Trigonal HgSnNAs from first principles

HgSnNAs was built from HgSiNP (P3m1; itself made from GaP by substitution) by replacing P by As, then replacing Si by Sn.

Structure relaxed by PBE in the program VASP. Relaxed separately: the machine-learned potential PET-OMAD-S and LDA (GPAW).

Computing times, on virtual CPUs of a shared server
Method | k-points | One run
PBE (VASP) | 8×8×4 | not given
LDA (GPAW) | 8×8×4 | 82 s on 2 CPUs
MS2 (GPAW) | 8×8×4 | 5.5 min on 2 CPUs
B3LYP (PySCF) | 5×5×3 | not given
PET-OMAD-S | n/a | under 1 s on 1 CPU
One run is the wall time to compute the 4-atom cell from scratch, at fixed geometry with those k-points, plus any analysis of its bands, orbitals and charges, which differs between methods.

Method | Formation energy (eV/atom) | Volume per atom (Å³) | Bulk modulus (GPa) | Highest TO phonon at Γ (cm⁻¹)
PBE | 0.495 | 23.41 | 56 | 520
PET-OMAD-S | 0.442 | 22.11 | 66 | 541
LDA | 0.377 | 21.41 | n/a | n/a

It has no band gap in PBE.

At 0 K, PBE finds no imaginary vibration at the zone centre. In PBE it is unstable against its elements.

Trigonal, P3m1 (No. 156), with a = 4.012 Å, c = 6.716 Å
N 1b (1/3, 2/3, 0.869)
Sn 1b (1/3, 2/3, 0.560)
As 1a (0, 0, 0.369)
Hg 1a (0, 0, 0.950)

Sn has 3 As at 2.65 and 1 N at 2.08 Å; Hg has 1 As at 2.81 and 3 N at 2.38 Å.